Relaxed structures: CoFe

In CoFe, every Co atom was replaced by Mn or Pd. Each began in the structure of CoFe, and the atoms and the lattice relaxed within its symmetry.

MnFe (Pm-3m), spin-polarized, relaxed in PBE (VASP):
{"group": "Pm-3m", "cell": {"a": 2.811}, "sites": [["Fe", "1b", 0.5, 0.5, 0.5], ["Mn", "1a", 0, 0, 0]]}

PdFe (Pm-3m), spin-polarized, not the ground state, unstable to distortion according to a learned potential, relaxed in PBE (VASP):
{"group": "Pm-3m", "cell": {"a": 3.049}, "sites": [["Fe", "1b", 0.5, 0.5, 0.5], ["Pd", "1a", 0, 0, 0]]}

PdFe (Pm-3m), held on the lattice of CoFe, spin-polarized, relaxed in PBE (VASP):
{"group": "Pm-3m", "cell": {"a": 2.842}, "sites": [["Fe", "1b", 0.5, 0.5, 0.5], ["Pd", "1a", 0, 0, 0]]}
